Triclinic Ba3SrHf2SeS7 from first principles

Ba3SrHf2SeS7 was derived from Sr2SnS4 (Ama2) by replacing 75% of the Sr by Ba in an ordered pattern, then replacing Sn by Hf, then replacing 12.5% of the S by Se in an ordered pattern.

How was it computed?
We optimised the atoms and lattice with plane-wave r2SCAN in our DFT code. We then ran the hybrid HSE06 (VASP) on the result. For comparison we relaxed it with PBEsol (our DFT code).

Computing times, on virtual CPUs of a shared AMD EPYC server
Method | k-points | One run
r2SCAN (our DFT code) | 3×4×4 | 2.9 min on 1 CPU
PBEsol (our DFT code) | 3×4×4 | 2.1 min on 1 CPU
MVS (VASP) | 3×4×4 | not given
HSE06 (VASP) | 2×2×2 | not given
One run is the wall time to compute the 14-atom cell from scratch, at fixed geometry with those k-points, plus any analysis of its bands, orbitals and charges, which differs between methods.

The formation energy's elemental references include the S8 molecule.

Where are the atoms?
The crystal is triclinic, P1 (No. 1), with a = 6.796 Å, b = 6.853 Å, c = 9.869 Å, α = 88.8°, β = 88.7°, γ = 70.4°. Its sites are Se (0.883, 0.253, 0.764); S (0.750, 0.091, 0.237), (0.192, 0.677, 0.753), (0.326, 0.806, 0.246), (0.403, 0.119, 0.944), (0.888, 0.592, 0.057), (0.410, 0.130, 0.560), (0.876, 0.586, 0.439); Sr (0.046, 0.952, 0.003); Ba (0.015, 0.985, 0.497), (0.642, 0.737, 0.753), (0.282, 0.356, 0.247); Hf (0.231, 0.313, 0.754), (0.694, 0.766, 0.246).

What is known of its stability?
At 0 K, r2SCAN finds no imaginary vibration at the zone centre. Its r2SCAN energy of mixing from Ba3SrHf2S8 and Ba3SrHf2Se8 in the C2 structure is +9 meV/atom.

What does the calculation predict?
Property | r2SCAN | HSE06 | PBEsol
Band gap (eV) | 3.17 | 3.74 | 2.67
Formation energy (eV/atom) | −2.120 | n/a | −1.839
Volume per atom (Å³) | 30.92 | n/a | 29.55
Mean static permittivity | 9.6 | n/a | 10.2

In r2SCAN the gap is nearly direct; the valence edge is mainly S p and Se p.